Relaxed structures: InGaN2

In InGaN2, every Ga atom was replaced by B, Al or Sc. Each began in the structure of InGaN2, and the atoms and the lattice relaxed within its symmetry.

ScInN2 (Cm), relaxed in PBE (VASP):
{"group": "Cm", "cell": {"a": 12.641, "b": 3.573, "c": 6.158, "beta": 118.51}, "sites": [["In", "2a", 0.0001, 0.5, 0.8354], ["In", "2a", 0.2465, 0.5, 0.4161], ["N", "2a", 0.1838, 0, 0.5246], ["N", "2a", 0.1985, 0.5, 0.0251], ["N", "2a", 0.437, 0, 0.1102], ["N", "2a", 0.4443, 0.5, 0.6047], ["Sc", "2a", 0.2466, 0, 0.9115], ["Sc", "2a", 0.4933, 0.5, 0.3224]]}

AlInN2 (Cm), held on the lattice of InGaN2, relaxed in PBE (VASP):
{"group": "Cm", "cell": {"a": 12.489, "b": 3.39, "c": 5.911, "beta": 117.84}, "sites": [["Al", "2a", 0.0058, 0, 0.3433], ["Al", "2a", 0.2463, 0.5, 0.4104], ["In", "2a", 0.256, 0, 0.927], ["In", "2a", 0.4949, 0, 0.825], ["N", "2a", 0.0605, 0, 0.7024], ["N", "2a", 0.0644, 0.5, 0.2511], ["N", "2a", 0.2958, 0, 0.6003], ["N", "2a", 0.3263, 0.5, 0.1905]]}
